Relaxed structures: HfZrN2

One point defect at a time was put into HfZrN2: N vacancy (site 1 of 6); Hf vacancy (site 1 of 3); Hf vacancy (site 3 of 3). The perfect cell has 24 atoms. Its lattice was held, and the atoms relaxed.

A neutral N vacancy (site 1 of 6) in HfZrN2 (Pm), 24-atom cell, relaxed in r2SCAN:
23
Lattice="0 -6.4322 0 -5.5842 -3.2161 0.0035 0.0049 -3.2161 -7.906" pbc="T T T"
Hf -2.806 -8.015 -7.897
Hf -5.558 -6.432 -7.884
Hf -2.806 -4.85 -7.897
N -3.727 -9.648 -6.636
N -0.922 -8.041 -6.633
N -3.727 -6.432 -6.649
N -0.922 -4.824 -6.633
Zr -4.644 -11.235 -5.256
Zr -1.88 -9.648 -5.264
Zr -4.644 -8.062 -5.256
Zr -1.849 -6.432 -5.287
N -2.759 -8.036 -3.94
N -0.024 -6.432 -3.917
N -2.759 -4.829 -3.94
N -0.025 -3.216 -3.911
Hf -0.915 -4.795 -2.653
Hf -0.915 -1.637 -2.653
Zr -3.731 -6.432 -2.643
Zr -3.715 -3.216 -2.622
N -4.683 -8.043 -1.279
N -4.683 -4.821 -1.279
N -1.832 -3.216 -1.296
Hf -5.584 -6.432 -0.007

A neutral N vacancy (site 1 of 6) in HfZrN2 (Pm), 24-atom cell, relaxed in PBEsol:
23
Lattice="0 -6.3923 0 -5.5469 -3.1961 0.0035 0.005 -3.1961 -7.8547" pbc="T T T"
Hf -2.789 -7.958 -7.839
Hf -5.513 -6.392 -7.829
Hf -2.789 -4.826 -7.839
N -3.696 -9.588 -6.586
N -0.919 -7.994 -6.587
N -3.699 -6.392 -6.599
N -0.919 -4.79 -6.587
Zr -1.837 -6.392 -5.251
Zr -4.615 -11.17 -5.226
Zr -1.863 -9.588 -5.229
Zr -4.615 -8.007 -5.226
N -2.746 -7.984 -3.912
N -0.021 -6.392 -3.896
N -2.746 -4.801 -3.912
N -0.021 -3.196 -3.888
Zr -3.72 -6.392 -2.634
Hf -0.905 -4.761 -2.64
Zr -3.692 -3.196 -2.603
Hf -0.905 -1.631 -2.64
N -4.644 -7.992 -1.277
N -4.644 -4.792 -1.277
N -1.826 -3.196 -1.292
Hf 0 -3.196 -0.011

A neutral Hf vacancy (site 1 of 3) in HfZrN2 (Pm), 24-atom cell, relaxed in r2SCAN:
23
Lattice="0 -6.4322 0 -5.5842 -3.2161 0.0035 0.0049 -3.2161 -7.906" pbc="T T T"
Hf -5.577 -9.648 -7.888
Hf -2.794 -8.033 -7.9
Hf -2.794 -4.832 -7.9
N -3.712 -9.648 -6.656
N -0.98 -7.956 -6.578
N -3.623 -6.432 -6.593
N -0.98 -4.908 -6.578
Zr -4.662 -7.999 -5.325
Zr -4.662 -4.866 -5.325
Zr -1.819 -3.216 -5.326
Zr -1.857 -6.432 -5.195
N -2.758 -8.081 -3.93
N -0.007 -6.432 -3.911
N -2.758 -4.783 -3.93
N -0.055 -3.216 -3.907
Zr -3.733 -6.432 -2.721
Zr -3.754 -9.648 -2.593
Hf -0.908 -4.853 -2.57
Hf -0.908 -1.579 -2.57
N -1.937 -6.432 -1.37
N -4.626 -7.959 -1.348
N -4.626 -4.906 -1.348
N -1.839 -3.216 -1.288

A neutral Hf vacancy (site 1 of 3) in HfZrN2 (Pm), 24-atom cell, relaxed in PBEsol:
23
Lattice="0 -6.3923 0 -5.5469 -3.1961 0.0035 0.005 -3.1961 -7.8547" pbc="T T T"
Hf -5.54 -9.588 -7.84
Hf -2.773 -7.986 -7.85
Hf -2.773 -4.799 -7.85
N -3.689 -9.588 -6.602
N -0.966 -7.917 -6.535
N -3.61 -6.392 -6.541
N -0.966 -4.867 -6.535
Zr -1.813 -9.588 -5.287
Zr -4.632 -7.959 -5.288
Zr -4.632 -4.825 -5.288
Zr -1.842 -6.392 -5.165
N -2.747 -8.026 -3.909
N -0.001 -6.392 -3.892
N -2.747 -4.759 -3.909
N -0.044 -3.196 -3.895
Zr -3.706 -6.392 -2.695
Zr -3.727 -9.588 -2.577
Hf -0.904 -4.822 -2.557
Hf -0.904 -1.571 -2.557
N -1.917 -6.392 -1.353
N -4.596 -7.918 -1.335
N -4.596 -4.866 -1.335
N -1.831 -3.196 -1.283

A neutral Hf vacancy (site 3 of 3) in HfZrN2 (Pm), 24-atom cell, relaxed in r2SCAN:
23
Lattice="0 -6.4322 0 -5.5842 -3.2161 0.0035 0.0049 -3.2161 -7.906" pbc="T T T"
Hf -2.78 -4.824 -7.839
N -3.722 -9.611 -6.636
N -0.944 -8.04 -6.647
N -3.722 -6.469 -6.636
N -0.902 -4.824 -6.637
Zr -4.657 -11.256 -5.346
Zr -4.685 -8.04 -5.203
Zr -1.844 -6.398 -5.202
Zr -1.844 -3.251 -5.202
N -5.555 -9.731 -3.971
N -5.555 -6.349 -3.971
N -2.868 -4.824 -3.986
N -2.765 -8.04 -3.917
Hf -0.923 -8.04 -2.651
Zr -3.724 -6.424 -2.651
Zr -3.724 -3.225 -2.651
N -4.675 -4.824 -1.296
N -4.573 -8.04 -1.214
N -1.889 -6.512 -1.232
N -1.889 -3.136 -1.232
Hf -0.014 -6.405 -0.06
Hf -0.014 -3.244 -0.06
Hf -2.761 -4.824 -0.045

A neutral Hf vacancy (site 3 of 3) in HfZrN2 (Pm), 24-atom cell, relaxed in PBEsol:
23
Lattice="0 -6.3923 0 -5.5469 -3.1961 0.0035 0.005 -3.1961 -7.8547" pbc="T T T"
Hf -2.762 -4.794 -7.79
N -3.696 -9.555 -6.584
N -0.937 -7.99 -6.594
N -3.696 -6.426 -6.584
N -0.898 -4.794 -6.583
Zr -4.626 -11.186 -5.306
Zr -4.649 -7.99 -5.176
Zr -1.833 -6.365 -5.175
Zr -1.833 -3.224 -5.175
N -2.842 -4.794 -3.96
N -5.519 -9.661 -3.944
N -2.752 -7.99 -3.896
N -5.519 -6.32 -3.944
Zr -3.698 -9.594 -2.629
Hf -0.919 -7.99 -2.629
Zr -3.698 -6.387 -2.629
N -4.639 -4.794 -1.292
N -4.549 -7.99 -1.22
N -1.875 -6.464 -1.236
N -1.875 -3.125 -1.236
Hf -0.013 -6.366 -0.057
Hf -0.013 -3.222 -0.057
Hf -2.744 -4.794 -0.044
